Crystal record: ZrTiPd2Sn2 (P-4m2)

This crystal was modelled from HfPdSn (F-43m) by replacing Hf by Ti, then replacing 50% of the Ti by Zr in an ordered pattern.

How was it computed?
Structure relaxed by PBEsol in the program Quantum ESPRESSO. Also run on that structure: the hybrid HSE06 (PySCF). Relaxed separately: the machine-learned potential PET-MAD-S 1.6 and r2SCAN (VASP).

Computing times, on virtual CPUs of a shared server
Method | k-points | One run
PBEsol (Quantum ESPRESSO) | 6×6×4 | 3 min on 4 CPUs
r2SCAN (VASP) | 6×6×4 | not given
HSE06 (PySCF) | 3×3×2 | not given
G0W0@PBE (VASP) | 3×3×2 | not given
PET-MAD-S 1.6 | n/a | under 1 s on 1 CPU
One run is the wall time to compute the 6-atom cell from scratch, at fixed geometry with those k-points, plus any analysis of its bands, orbitals and charges, which differs between methods.

The HSE06 k-mesh misses a band edge, which was reached by a step of 0.18 eV along the PBEsol bands.

What does the calculation predict?
Property | Method and value
Band gap (eV) | PBEsol gives 0.50, r2SCAN gives 0.56, HSE06 gives 0.75
Formation energy (eV/atom) | PBEsol gives −0.727, PET-MAD-S 1.6 gives −0.726
Volume per atom (Å³) | PBEsol gives 20.08, PET-MAD-S 1.6 gives 20.53, r2SCAN gives 20.58
Bulk modulus (GPa) | PET-MAD-S 1.6 gives 119
Shear modulus (GPa) | PET-MAD-S 1.6 gives 55
Debye temperature from elasticity (K) | PET-MAD-S 1.6 gives 319
Highest TO phonon at Γ (cm⁻¹) | PBEsol gives 227, PET-MAD-S 1.6 gives 221, r2SCAN gives 225

In PBEsol the gap is nearly direct; the valence edge is mainly Ti d and Zr d.

What is known of its stability?
At 0 K, PBEsol finds no imaginary vibration at the zone centre.

Where are the atoms?
The crystal is tetragonal (P-4m2). Its primitive cell in POSCAR format:
ZrTiPd2Sn2
1.0
-3.111 0 3.111
3.111 0 3.111
0 6.2241 0
Pd Sn Zr Ti
2 2 1 1
Direct
0 0.5 0.2572
0.5 0 0.7428
0 0 0.5
0.5 0.5 0
0 0 0
0.5 0.5 0.5